Relaxed structures: Ta7NbN4

One point defect at a time was put into Ta7NbN4: Nb vacancy; Ta vacancy (site 6 of 7); Ta interstitial. The perfect cell has 48 atoms. Its lattice was held, and the atoms relaxed.

A neutral Nb vacancy in Ta7NbN4 (P3m1), 48-atom cell, relaxed in r2SCAN:
{"group": "P3m1", "cell": {"a": 6.17, "c": 19.505}, "sites": [["N", "1a", 0, 0, 0.2496], ["N", "1a", 0, 0, 0.5], ["N", "1a", 0, 0, 0.7517], ["N", "1a", 0, 0, 0.9999], ["N", "3d", 0.0012, 0.5006, 0.2495], ["N", "3d", 0.5008, 0.0016, 0.5001], ["N", "3d", 0.502, 0.0039, 0.0012], ["N", "3d", 0.5023, 0.0045, 0.7493], ["Nb", "3d", 0.3371, 0.1685, 0.9373], ["Ta", "1b", "1/3", "2/3", 0.185], ["Ta", "1b", "1/3", "2/3", 0.4361], ["Ta", "1b", "1/3", "2/3", 0.6859], ["Ta", "1c", "2/3", "1/3", 0.0671], ["Ta", "1c", "2/3", "1/3", 0.3129], ["Ta", "1c", "2/3", "1/3", 0.5652], ["Ta", "1c", "2/3", "1/3", 0.8159], ["Ta", "3d", 0.1667, 0.3334, 0.5644], ["Ta", "3d", 0.1668, 0.3337, 0.314], ["Ta", "3d", 0.1679, 0.3358, 0.8134], ["Ta", "3d", 0.1688, 0.3376, 0.061], ["Ta", "3d", 0.3322, 0.1661, 0.6866], ["Ta", "3d", 0.3324, 0.1662, 0.1854], ["Ta", "3d", 0.3334, 0.1667, 0.4355]]}

A neutral Nb vacancy in Ta7NbN4 (P3m1), 48-atom cell, relaxed in PBEsol:
{"group": "P3m1", "cell": {"a": 6.176, "c": 19.235}, "sites": [["N", "1c", "2/3", "1/3", 0.2498], ["N", "1c", "2/3", "1/3", 0.5], ["N", "1c", "2/3", "1/3", 0.7522], ["N", "1c", "2/3", "1/3", 0.9997], ["N", "3d", 0.1662, 0.3323, 0.2495], ["N", "3d", 0.1675, 0.335, 0.0001], ["N", "3d", 0.1678, 0.3355, 0.5001], ["N", "3d", 0.1688, 0.3377, 0.7496], ["Nb", "3d", 0.0046, 0.5023, 0.9385], ["Ta", "1a", 0, 0, 0.1862], ["Ta", "1a", 0, 0, 0.4374], ["Ta", "1a", 0, 0, 0.6868], ["Ta", "1b", "1/3", "2/3", 0.0662], ["Ta", "1b", "1/3", "2/3", 0.3122], ["Ta", "1b", "1/3", "2/3", 0.564], ["Ta", "1b", "1/3", "2/3", 0.8153], ["Ta", "3d", 0, 0.5, 0.4366], ["Ta", "3d", 0.3287, 0.1643, 0.0605], ["Ta", "3d", 0.3315, 0.1657, 0.8124], ["Ta", "3d", 0.333, 0.1665, 0.3132], ["Ta", "3d", 0.3331, 0.1666, 0.5631], ["Ta", "3d", 0.5003, 0.0006, 0.1865], ["Ta", "3d", 0.5007, 0.0014, 0.6875]]}

A neutral Ta vacancy (site 6 of 7) in Ta7NbN4 (P3m1), 48-atom cell, relaxed in r2SCAN:
{"group": "P3m1", "cell": {"a": 6.17, "c": 19.505}, "sites": [["N", "1b", "1/3", "2/3", 0.0014], ["N", "1b", "1/3", "2/3", 0.2506], ["N", "1b", "1/3", "2/3", 0.5012], ["N", "1b", "1/3", "2/3", 0.7473], ["N", "3d", 0.3317, 0.1659, 0.2507], ["N", "3d", 0.3352, 0.1676, 0.0013], ["N", "3d", 0.338, 0.169, 0.7493], ["N", "3d", 0.3406, 0.1703, 0.5], ["Nb", "1c", "2/3", "1/3", 0.9352], ["Nb", "3d", 0.1666, 0.3332, 0.9361], ["Ta", "1a", 0, 0, 0.0639], ["Ta", "1a", 0, 0, 0.3151], ["Ta", "1a", 0, 0, 0.8129], ["Ta", "1c", "2/3", "1/3", 0.1873], ["Ta", "1c", "2/3", "1/3", 0.4323], ["Ta", "1c", "2/3", "1/3", 0.6827], ["Ta", "3d", 0.001, 0.5005, 0.3147], ["Ta", "3d", 0.0014, 0.5007, 0.8121], ["Ta", "3d", 0.1645, 0.3291, 0.4392], ["Ta", "3d", 0.1657, 0.3314, 0.6856], ["Ta", "3d", 0.1665, 0.333, 0.186], ["Ta", "3d", 0.5001, 0.0001, 0.0644], ["Ta", "3d", 0.5016, 0.0032, 0.563]]}

A neutral Ta vacancy (site 6 of 7) in Ta7NbN4 (P3m1), 48-atom cell, relaxed in PBEsol:
{"group": "P3m1", "cell": {"a": 6.176, "c": 19.235}, "sites": [["N", "1b", "1/3", "2/3", 0.001], ["N", "1b", "1/3", "2/3", 0.2503], ["N", "1b", "1/3", "2/3", 0.5011], ["N", "1b", "1/3", "2/3", 0.747], ["N", "3d", 0.332, 0.166, 0.2505], ["N", "3d", 0.3355, 0.1677, 0.0008], ["N", "3d", 0.3379, 0.1689, 0.5007], ["N", "3d", 0.3379, 0.1689, 0.7495], ["Nb", "1c", "2/3", "1/3", 0.9365], ["Nb", "3d", 0.1665, 0.3331, 0.9375], ["Ta", "1a", 0, 0, 0.0625], ["Ta", "1a", 0, 0, 0.3138], ["Ta", "1a", 0, 0, 0.8124], ["Ta", "1c", "2/3", "1/3", 0.1878], ["Ta", "1c", "2/3", "1/3", 0.433], ["Ta", "1c", "2/3", "1/3", 0.6837], ["Ta", "3d", 0.0006, 0.5003, 0.3135], ["Ta", "3d", 0.0016, 0.5008, 0.8117], ["Ta", "3d", 0.1644, 0.3287, 0.4395], ["Ta", "3d", 0.1659, 0.3318, 0.687], ["Ta", "3d", 0.1665, 0.333, 0.1866], ["Ta", "3d", 0.5, 0.0001, 0.0633], ["Ta", "3d", 0.5021, 0.0042, 0.5621]]}

A neutral Ta interstitial in Ta7NbN4 (P3m1), 48-atom cell, relaxed in r2SCAN:
{"group": "P3m1", "cell": {"a": 6.17, "c": 19.505}, "sites": [["N", "1a", 0, 0, 0.0125], ["N", "1a", 0, 0, 0.2537], ["N", "1a", 0, 0, 0.4962], ["N", "1a", 0, 0, 0.7366], ["N", "3d", 0.0009, 0.5005, 0.2536], ["N", "3d", 0.0279, 0.5139, 0.0107], ["N", "3d", 0.5003, 0.0005, 0.4962], ["N", "3d", 0.5149, 0.0297, 0.7406], ["Nb", "1b", "1/3", "2/3", 0.9325], ["Nb", "3d", 0.3647, 0.1824, 0.9533], ["Ta", "1a", 0, 0, 0.8774], ["Ta", "1b", "1/3", "2/3", 0.1915], ["Ta", "1b", "1/3", "2/3", 0.4344], ["Ta", "1b", "1/3", "2/3", 0.6784], ["Ta", "1c", "2/3", "1/3", 0.0727], ["Ta", "1c", "2/3", "1/3", 0.3153], ["Ta", "1c", "2/3", "1/3", 0.5579], ["Ta", "1c", "2/3", "1/3", 0.8168], ["Ta", "3d", 0.1668, 0.3335, 0.3159], ["Ta", "3d", 0.167, 0.334, 0.0729], ["Ta", "3d", 0.1673, 0.3345, 0.5583], ["Ta", "3d", 0.1788, 0.3576, 0.7963], ["Ta", "3d", 0.3336, 0.1668, 0.4339], ["Ta", "3d", 0.3341, 0.167, 0.6764], ["Ta", "3d", 0.3343, 0.1671, 0.1915]]}

A neutral Ta interstitial in Ta7NbN4 (P3m1), 48-atom cell, relaxed in PBEsol:
{"group": "P3m1", "cell": {"a": 6.176, "c": 19.235}, "sites": [["N", "1a", 0, 0, 0.0082], ["N", "1a", 0, 0, 0.2533], ["N", "1a", 0, 0, 0.4965], ["N", "1a", 0, 0, 0.7419], ["N", "3d", 0.0009, 0.5004, 0.253], ["N", "3d", 0.0217, 0.5109, 0.0099], ["N", "3d", 0.5004, 0.0009, 0.4967], ["N", "3d", 0.5119, 0.0239, 0.741], ["Nb", "1b", "1/3", "2/3", 0.9361], ["Nb", "3d", 0.3667, 0.1834, 0.9513], ["Ta", "1a", 0, 0, 0.8767], ["Ta", "1b", "1/3", "2/3", 0.1913], ["Ta", "1b", "1/3", "2/3", 0.4353], ["Ta", "1b", "1/3", "2/3", 0.6782], ["Ta", "1c", "2/3", "1/3", 0.0722], ["Ta", "1c", "2/3", "1/3", 0.3145], ["Ta", "1c", "2/3", "1/3", 0.5584], ["Ta", "1c", "2/3", "1/3", 0.8146], ["Ta", "3d", 0.1664, 0.3329, 0.0708], ["Ta", "3d", 0.1669, 0.3337, 0.3149], ["Ta", "3d", 0.167, 0.334, 0.5581], ["Ta", "3d", 0.1816, 0.3632, 0.7985], ["Ta", "3d", 0.3329, 0.1665, 0.6786], ["Ta", "3d", 0.3337, 0.1669, 0.4349], ["Ta", "3d", 0.3338, 0.1669, 0.1916]]}
